Relaxed structures: Ge

In pure Ge, one Ge atom in 48 (site 1 of 2) was replaced by Co, Ni or Zn. All runs used one cell of 48 atoms, in which the atoms and the lattice relaxed.

Co substituting for Ge (site 1 of 2) in Ge (P43212), 1 in 48, relaxed in r2SCAN:
{"group": "C2", "cell": {"a": 14.18, "b": 16.642, "c": 11.013, "beta": 129.79}, "sites": [["Co", "2a", 0, 0.9703, 0], ["Ge", "2a", 0, 0.4569, 0], ["Ge", "2b", 0, 0.2897, 0.5], ["Ge", "2b", 0, 0.7914, 0.5], ["Ge", "4c", 0.0606, 0.8755, 0.9044], ["Ge", "4c", 0.071, 0.3627, 0.8987], ["Ge", "4c", 0.0765, 0.131, 0.9035], ["Ge", "4c", 0.077, 0.6375, 0.8988], ["Ge", "4c", 0.081, 0.4997, 0.4128], ["Ge", "4c", 0.0816, 0.0011, 0.4213], ["Ge", "4c", 0.1102, 0.5509, 0.2275], ["Ge", "4c", 0.1145, 0.0432, 0.2341], ["Ge", "4c", 0.1178, 0.6985, 0.7289], ["Ge", "4c", 0.1189, 0.199, 0.7346], ["Ge", "4c", 0.1308, 0.9473, 0.7723], ["Ge", "4c", 0.1326, 0.448, 0.7714], ["Ge", "4c", 0.1384, 0.3004, 0.2722], ["Ge", "4c", 0.1401, 0.8024, 0.272], ["Ge", "4c", 0.1673, 0.2479, 0.0875], ["Ge", "4c", 0.1676, 0.7549, 0.0827], ["Ge", "4c", 0.1704, 0.3843, 0.5993], ["Ge", "4c", 0.1731, 0.8845, 0.6038], ["Ge", "4c", 0.1805, 0.613, 0.603], ["Ge", "4c", 0.1817, 0.115, 0.6084], ["Ge", "4c", 0.2488, 0.5418, 0.0006], ["Ge", "4c", 0.2499, 0.2071, 0.5005]]}

Co substituting for Ge (site 1 of 2) in Ge (P43212), 1 in 48, relaxed in PBEsol:
{"group": "C2", "cell": {"a": 13.869, "b": 16.393, "c": 10.91, "beta": 128.8}, "sites": [["Co", "2a", 0, 0.9922, 0], ["Ge", "2a", 0, 0.4531, 0], ["Ge", "2b", 0, 0.2875, 0.5], ["Ge", "2b", 0, 0.7944, 0.5], ["Ge", "4c", 0.0601, 0.8874, 0.9146], ["Ge", "4c", 0.0682, 0.6421, 0.9018], ["Ge", "4c", 0.0719, 0.1198, 0.9226], ["Ge", "4c", 0.0745, 0.4988, 0.4039], ["Ge", "4c", 0.0782, 0.3591, 0.9018], ["Ge", "4c", 0.0799, 0.003, 0.4209], ["Ge", "4c", 0.1098, 0.7005, 0.7278], ["Ge", "4c", 0.1107, 0.1987, 0.7433], ["Ge", "4c", 0.1158, 0.5489, 0.2259], ["Ge", "4c", 0.1306, 0.8008, 0.2713], ["Ge", "4c", 0.1337, 0.298, 0.2738], ["Ge", "4c", 0.1342, 0.9482, 0.7742], ["Ge", "4c", 0.1399, 0.0309, 0.2531], ["Ge", "4c", 0.141, 0.4473, 0.7761], ["Ge", "4c", 0.1668, 0.614, 0.5927], ["Ge", "4c", 0.1695, 0.2439, 0.0937], ["Ge", "4c", 0.1725, 0.7609, 0.088], ["Ge", "4c", 0.1753, 0.3834, 0.5968], ["Ge", "4c", 0.1763, 0.116, 0.6131], ["Ge", "4c", 0.178, 0.8853, 0.6039], ["Ge", "4c", 0.2426, 0.5448, 0.0008], ["Ge", "4c", 0.2495, 0.7048, 0.4967]]}

Co substituting for Ge (site 1 of 2) in Ge (P43212), 1 in 48, relaxed in r2SCAN+rVV10:
{"group": "C2", "cell": {"a": 14.056, "b": 16.579, "c": 10.953, "beta": 129.6}, "sites": [["Co", "2a", 0, 0.9714, 0], ["Ge", "2a", 0, 0.4562, 0], ["Ge", "2b", 0, 0.2901, 0.5], ["Ge", "2b", 0, 0.7921, 0.5], ["Ge", "4c", 0.0617, 0.8758, 0.9057], ["Ge", "4c", 0.0727, 0.3624, 0.8991], ["Ge", "4c", 0.0752, 0.1307, 0.9046], ["Ge", "4c", 0.0759, 0.6378, 0.8996], ["Ge", "4c", 0.0803, 0.4996, 0.4115], ["Ge", "4c", 0.0809, 0.0012, 0.4204], ["Ge", "4c", 0.1114, 0.5506, 0.227], ["Ge", "4c", 0.116, 0.6989, 0.7286], ["Ge", "4c", 0.1169, 0.0428, 0.2351], ["Ge", "4c", 0.1171, 0.1992, 0.7345], ["Ge", "4c", 0.1323, 0.9473, 0.7729], ["Ge", "4c", 0.1343, 0.4483, 0.7716], ["Ge", "4c", 0.1372, 0.2999, 0.2725], ["Ge", "4c", 0.1386, 0.8019, 0.2723], ["Ge", "4c", 0.1679, 0.2478, 0.0886], ["Ge", "4c", 0.1685, 0.7551, 0.0839], ["Ge", "4c", 0.1716, 0.3843, 0.5985], ["Ge", "4c", 0.1744, 0.8847, 0.6033], ["Ge", "4c", 0.1782, 0.613, 0.6019], ["Ge", "4c", 0.1801, 0.1149, 0.6082], ["Ge", "4c", 0.2487, 0.5423, 0.0007], ["Ge", "4c", 0.2499, 0.2065, 0.5006]]}

Co substituting for Ge (site 1 of 2) in Ge (P43212), 1 in 48, relaxed in HSE06:
{"group": "C2", "cell": {"a": 14.043, "b": 16.619, "c": 10.96, "beta": 129.48}, "sites": [["Co", "2a", 0, 0.9772, 0], ["Ge", "2a", 0, 0.4558, 0], ["Ge", "2b", 0, 0.2896, 0.5], ["Ge", "2b", 0, 0.7917, 0.5], ["Ge", "4c", 0.0593, 0.8784, 0.9071], ["Ge", "4c", 0.0734, 0.1293, 0.906], ["Ge", "4c", 0.0746, 0.3618, 0.8999], ["Ge", "4c", 0.0749, 0.6379, 0.9008], ["Ge", "4c", 0.0799, 0.4993, 0.4109], ["Ge", "4c", 0.0809, 0.0007, 0.4227], ["Ge", "4c", 0.1125, 0.5503, 0.2265], ["Ge", "4c", 0.1149, 0.6989, 0.7289], ["Ge", "4c", 0.1158, 0.1997, 0.7363], ["Ge", "4c", 0.1217, 0.0417, 0.2415], ["Ge", "4c", 0.1327, 0.9471, 0.7741], ["Ge", "4c", 0.1358, 0.2994, 0.2724], ["Ge", "4c", 0.1358, 0.4483, 0.7722], ["Ge", "4c", 0.1377, 0.8012, 0.2719], ["Ge", "4c", 0.1672, 0.2469, 0.0884], ["Ge", "4c", 0.1686, 0.7561, 0.0829], ["Ge", "4c", 0.1724, 0.384, 0.598], ["Ge", "4c", 0.1749, 0.6133, 0.599], ["Ge", "4c", 0.1754, 0.8842, 0.6045], ["Ge", "4c", 0.1793, 0.1155, 0.6093], ["Ge", "4c", 0.248, 0.5423, 0.0006], ["Ge", "4c", 0.2497, 0.7065, 0.4989]]}

Ni substituting for Ge (site 1 of 2) in Ge (P43212), 1 in 48, relaxed in r2SCAN:
{"group": "C2", "cell": {"a": 14.182, "b": 16.592, "c": 11.061, "beta": 129.81}, "sites": [["Ge", "2a", 0, 0.4572, 0], ["Ge", "2b", 0, 0.2898, 0.5], ["Ge", "2b", 0, 0.79, 0.5], ["Ge", "4c", 0.0518, 0.8775, 0.8958], ["Ge", "4c", 0.0715, 0.3626, 0.8997], ["Ge", "4c", 0.075, 0.13, 0.9025], ["Ge", "4c", 0.0776, 0.6385, 0.8998], ["Ge", "4c", 0.0795, 0.4993, 0.4103], ["Ge", "4c", 0.082, 0.0014, 0.4259], ["Ge", "4c", 0.1099, 0.5514, 0.2269], ["Ge", "4c", 0.1162, 0.0394, 0.2428], ["Ge", "4c", 0.1184, 0.6973, 0.729], ["Ge", "4c", 0.1192, 0.1999, 0.7356], ["Ge", "4c", 0.1295, 0.948, 0.7712], ["Ge", "4c", 0.1339, 0.4478, 0.7731], ["Ge", "4c", 0.1382, 0.3003, 0.2714], ["Ge", "4c", 0.1432, 0.801, 0.276], ["Ge", "4c", 0.1666, 0.247, 0.0873], ["Ge", "4c", 0.1672, 0.7575, 0.0826], ["Ge", "4c", 0.1699, 0.3848, 0.5986], ["Ge", "4c", 0.1728, 0.8838, 0.6052], ["Ge", "4c", 0.1804, 0.6117, 0.6023], ["Ge", "4c", 0.1821, 0.1158, 0.6095], ["Ge", "4c", 0.2483, 0.2063, 0.4983], ["Ge", "4c", 0.2491, 0.5419, 0.0012], ["Ni", "2a", 0, 0.9771, 0]]}

Ni substituting for Ge (site 1 of 2) in Ge (P43212), 1 in 48, relaxed in PBEsol:
{"group": "C2", "cell": {"a": 13.941, "b": 16.42, "c": 10.961, "beta": 129.19}, "sites": [["Ge", "2a", 0, 0.4542, 0], ["Ge", "2b", 0, 0.2897, 0.5], ["Ge", "2b", 0, 0.7925, 0.5], ["Ge", "4c", 0.0576, 0.8816, 0.9056], ["Ge", "4c", 0.0674, 0.1253, 0.9091], ["Ge", "4c", 0.0719, 0.64, 0.9037], ["Ge", "4c", 0.0751, 0.499, 0.4037], ["Ge", "4c", 0.0789, 0.0025, 0.4226], ["Ge", "4c", 0.0793, 0.3613, 0.9029], ["Ge", "4c", 0.1122, 0.6995, 0.7303], ["Ge", "4c", 0.1128, 0.2009, 0.7403], ["Ge", "4c", 0.1153, 0.5497, 0.2266], ["Ge", "4c", 0.1308, 0.0346, 0.2509], ["Ge", "4c", 0.1322, 0.2988, 0.2712], ["Ge", "4c", 0.1345, 0.9485, 0.7727], ["Ge", "4c", 0.1349, 0.7995, 0.2755], ["Ge", "4c", 0.1411, 0.4483, 0.7745], ["Ge", "4c", 0.1681, 0.2451, 0.0919], ["Ge", "4c", 0.1693, 0.6124, 0.5966], ["Ge", "4c", 0.1705, 0.7595, 0.088], ["Ge", "4c", 0.1744, 0.3837, 0.5953], ["Ge", "4c", 0.1762, 0.1167, 0.6108], ["Ge", "4c", 0.1777, 0.884, 0.6035], ["Ge", "4c", 0.2478, 0.5446, 0.0012], ["Ge", "4c", 0.2486, 0.2039, 0.4984], ["Ni", "2a", 0, 0.9849, 0]]}

Ni substituting for Ge (site 1 of 2) in Ge (P43212), 1 in 48, relaxed in r2SCAN+rVV10:
{"group": "C2", "cell": {"a": 14.062, "b": 16.527, "c": 10.998, "beta": 129.63}, "sites": [["Ge", "2a", 0, 0.4566, 0], ["Ge", "2b", 0, 0.2901, 0.5], ["Ge", "2b", 0, 0.7907, 0.5], ["Ge", "4c", 0.0533, 0.8778, 0.8976], ["Ge", "4c", 0.0732, 0.3623, 0.9002], ["Ge", "4c", 0.0733, 0.1295, 0.9035], ["Ge", "4c", 0.0764, 0.6387, 0.9005], ["Ge", "4c", 0.0787, 0.4993, 0.4089], ["Ge", "4c", 0.0814, 0.0014, 0.425], ["Ge", "4c", 0.1111, 0.5511, 0.2265], ["Ge", "4c", 0.1167, 0.6978, 0.7288], ["Ge", "4c", 0.1174, 0.2, 0.7358], ["Ge", "4c", 0.1193, 0.0387, 0.2442], ["Ge", "4c", 0.1309, 0.9481, 0.7718], ["Ge", "4c", 0.1356, 0.448, 0.7735], ["Ge", "4c", 0.1369, 0.3, 0.2717], ["Ge", "4c", 0.1417, 0.8006, 0.2762], ["Ge", "4c", 0.167, 0.2467, 0.0883], ["Ge", "4c", 0.1679, 0.7576, 0.0838], ["Ge", "4c", 0.171, 0.3848, 0.5979], ["Ge", "4c", 0.1739, 0.884, 0.6048], ["Ge", "4c", 0.1779, 0.6118, 0.6008], ["Ge", "4c", 0.1806, 0.1157, 0.6094], ["Ge", "4c", 0.2484, 0.2058, 0.4985], ["Ge", "4c", 0.249, 0.5424, 0.0011], ["Ni", "2a", 0, 0.9784, 0]]}

Ni substituting for Ge (site 1 of 2) in Ge (P43212), 1 in 48, relaxed in HSE06:
{"group": "C2", "cell": {"a": 14.073, "b": 16.567, "c": 11.026, "beta": 129.65}, "sites": [["Ge", "2a", 0, 0.5434, 0], ["Ge", "2b", 0, 0.21, 0.5], ["Ge", "2b", 0, 0.7099, 0.5], ["Ge", "4c", 0.0696, 0.3839, 0.3903], ["Ge", "4c", 0.07, 0.6164, 0.3952], ["Ge", "4c", 0.0744, 0.1153, 0.4028], ["Ge", "4c", 0.076, 0.8887, 0.3983], ["Ge", "4c", 0.0786, 0.7533, 0.912], ["Ge", "4c", 0.084, 0.2417, 0.9169], ["Ge", "4c", 0.113, 0.8023, 0.729], ["Ge", "4c", 0.1145, 0.4491, 0.2266], ["Ge", "4c", 0.1199, 0.299, 0.7367], ["Ge", "4c", 0.1268, 0.9617, 0.245], ["Ge", "4c", 0.1357, 0.2, 0.2769], ["Ge", "4c", 0.1358, 0.7006, 0.2711], ["Ge", "4c", 0.1368, 0.0516, 0.7738], ["Ge", "4c", 0.14, 0.552, 0.7723], ["Ge", "4c", 0.1542, 0.4987, 0.5736], ["Ge", "4c", 0.1568, 0.1215, 0.1049], ["Ge", "4c", 0.1696, 0.8703, 0.0967], ["Ge", "4c", 0.1697, 0.0007, 0.591], ["Ge", "4c", 0.1741, 0.6376, 0.099], ["Ge", "4c", 0.1745, 0.3611, 0.0991], ["Ge", "4c", 0.2473, 0.4574, 0.9987], ["Ge", "4c", 0.2496, 0.7946, 0.4977], ["Ni", "2a", 0, 0.0214, 0]]}

Zn substituting for Ge (site 1 of 2) in Ge (P43212), 1 in 48, relaxed in r2SCAN:
{"group": "C2", "cell": {"a": 14.184, "b": 16.846, "c": 11.003, "beta": 129.9}, "sites": [["Ge", "2a", 0, 0.5418, 0], ["Ge", "2b", 0, 0.207, 0.5], ["Ge", "2b", 0, 0.7079, 0.5], ["Ge", "4c", 0.0711, 0.6148, 0.398], ["Ge", "4c", 0.0715, 0.1141, 0.3995], ["Ge", "4c", 0.0761, 0.3847, 0.3973], ["Ge", "4c", 0.0781, 0.8854, 0.397], ["Ge", "4c", 0.0824, 0.7502, 0.9153], ["Ge", "4c", 0.0833, 0.2493, 0.9161], ["Ge", "4c", 0.111, 0.8013, 0.7292], ["Ge", "4c", 0.1114, 0.2998, 0.7295], ["Ge", "4c", 0.1183, 0.4485, 0.2292], ["Ge", "4c", 0.1213, 0.9505, 0.2308], ["Ge", "4c", 0.1313, 0.2007, 0.2745], ["Ge", "4c", 0.1319, 0.6988, 0.2694], ["Ge", "4c", 0.138, 0.0505, 0.7719], ["Ge", "4c", 0.1397, 0.5523, 0.7691], ["Ge", "4c", 0.1646, 0.4992, 0.5812], ["Ge", "4c", 0.1672, 0.9991, 0.5852], ["Ge", "4c", 0.1726, 0.6349, 0.1003], ["Ge", "4c", 0.1735, 0.1382, 0.1116], ["Ge", "4c", 0.1797, 0.3652, 0.1008], ["Ge", "4c", 0.1804, 0.8634, 0.1061], ["Ge", "4c", 0.2487, 0.9579, 0.0025], ["Ge", "4c", 0.2495, 0.7931, 0.4968], ["Zn", "2a", 0, 0.0392, 0]]}

Zn substituting for Ge (site 1 of 2) in Ge (P43212), 1 in 48, relaxed in PBEsol:
{"group": "C2", "cell": {"a": 13.918, "b": 16.743, "c": 10.917, "beta": 129.49}, "sites": [["Ge", "2a", 0, 0.5439, 0], ["Ge", "2b", 0, 0.2051, 0.5], ["Ge", "2b", 0, 0.7048, 0.5], ["Ge", "4c", 0.0712, 0.3848, 0.4001], ["Ge", "4c", 0.0739, 0.884, 0.4024], ["Ge", "4c", 0.0792, 0.1141, 0.4025], ["Ge", "4c", 0.0797, 0.7509, 0.9105], ["Ge", "4c", 0.0798, 0.6145, 0.402], ["Ge", "4c", 0.081, 0.2499, 0.9103], ["Ge", "4c", 0.1104, 0.9525, 0.2308], ["Ge", "4c", 0.1124, 0.4498, 0.2293], ["Ge", "4c", 0.1181, 0.7989, 0.7295], ["Ge", "4c", 0.1183, 0.299, 0.7293], ["Ge", "4c", 0.1321, 0.0497, 0.7728], ["Ge", "4c", 0.1331, 0.5507, 0.7682], ["Ge", "4c", 0.1368, 0.2013, 0.2724], ["Ge", "4c", 0.138, 0.7002, 0.2695], ["Ge", "4c", 0.169, 0.9987, 0.5906], ["Ge", "4c", 0.1699, 0.499, 0.5877], ["Ge", "4c", 0.1707, 0.8643, 0.1034], ["Ge", "4c", 0.1723, 0.3656, 0.0971], ["Ge", "4c", 0.1768, 0.6351, 0.0971], ["Ge", "4c", 0.1789, 0.1384, 0.1057], ["Ge", "4c", 0.248, 0.956, 0.0031], ["Ge", "4c", 0.2499, 0.2945, 0.5015], ["Zn", "2a", 0, 0.0424, 0]]}

Zn substituting for Ge (site 1 of 2) in Ge (P43212), 1 in 48, relaxed in r2SCAN+rVV10:
{"group": "C2", "cell": {"a": 14.056, "b": 16.788, "c": 10.944, "beta": 129.73}, "sites": [["Ge", "2a", 0, 0.5423, 0], ["Ge", "2b", 0, 0.2065, 0.5], ["Ge", "2b", 0, 0.7073, 0.5], ["Ge", "4c", 0.0728, 0.6146, 0.3985], ["Ge", "4c", 0.0733, 0.1139, 0.4002], ["Ge", "4c", 0.075, 0.3848, 0.3978], ["Ge", "4c", 0.0768, 0.8855, 0.3977], ["Ge", "4c", 0.0817, 0.7503, 0.914], ["Ge", "4c", 0.0824, 0.2494, 0.9146], ["Ge", "4c", 0.1125, 0.8009, 0.729], ["Ge", "4c", 0.1128, 0.2996, 0.7291], ["Ge", "4c", 0.1167, 0.4488, 0.2288], ["Ge", "4c", 0.1193, 0.9509, 0.2307], ["Ge", "4c", 0.1332, 0.2009, 0.2751], ["Ge", "4c", 0.1336, 0.699, 0.2698], ["Ge", "4c", 0.1367, 0.0503, 0.7724], ["Ge", "4c", 0.1385, 0.552, 0.7695], ["Ge", "4c", 0.1653, 0.4992, 0.5822], ["Ge", "4c", 0.1677, 0.999, 0.5864], ["Ge", "4c", 0.1737, 0.6351, 0.0996], ["Ge", "4c", 0.1749, 0.1385, 0.1108], ["Ge", "4c", 0.1778, 0.365, 0.0999], ["Ge", "4c", 0.1782, 0.8634, 0.1052], ["Ge", "4c", 0.2485, 0.9574, 0.0025], ["Ge", "4c", 0.2493, 0.7936, 0.4968], ["Zn", "2a", 0, 0.04, 0]]}

Zn substituting for Ge (site 1 of 2) in Ge (P43212), 1 in 48, relaxed in HSE06:
{"group": "C2", "cell": {"a": 14.027, "b": 16.895, "c": 10.941, "beta": 129.58}, "sites": [["Ge", "2a", 0, 0.5423, 0], ["Ge", "2b", 0, 0.2058, 0.5], ["Ge", "2b", 0, 0.7076, 0.5], ["Ge", "4c", 0.0732, 0.615, 0.3977], ["Ge", "4c", 0.0737, 0.3849, 0.3985], ["Ge", "4c", 0.0751, 0.1136, 0.4008], ["Ge", "4c", 0.0757, 0.8853, 0.3978], ["Ge", "4c", 0.0809, 0.2504, 0.9139], ["Ge", "4c", 0.0826, 0.7502, 0.9151], ["Ge", "4c", 0.1136, 0.2985, 0.7286], ["Ge", "4c", 0.1144, 0.8005, 0.7292], ["Ge", "4c", 0.1154, 0.4489, 0.2289], ["Ge", "4c", 0.1201, 0.95, 0.2319], ["Ge", "4c", 0.1343, 0.6995, 0.2686], ["Ge", "4c", 0.1356, 0.0497, 0.7732], ["Ge", "4c", 0.1356, 0.202, 0.2774], ["Ge", "4c", 0.1386, 0.5516, 0.7708], ["Ge", "4c", 0.1646, 0.4998, 0.5811], ["Ge", "4c", 0.1675, 0.9989, 0.5862], ["Ge", "4c", 0.1746, 0.1399, 0.1109], ["Ge", "4c", 0.1746, 0.6347, 0.0985], ["Ge", "4c", 0.1759, 0.3654, 0.0989], ["Ge", "4c", 0.1783, 0.8626, 0.1059], ["Ge", "4c", 0.2487, 0.9571, 0.0025], ["Ge", "4c", 0.2488, 0.7939, 0.4949], ["Zn", "2a", 0, 0.0393, 0]]}
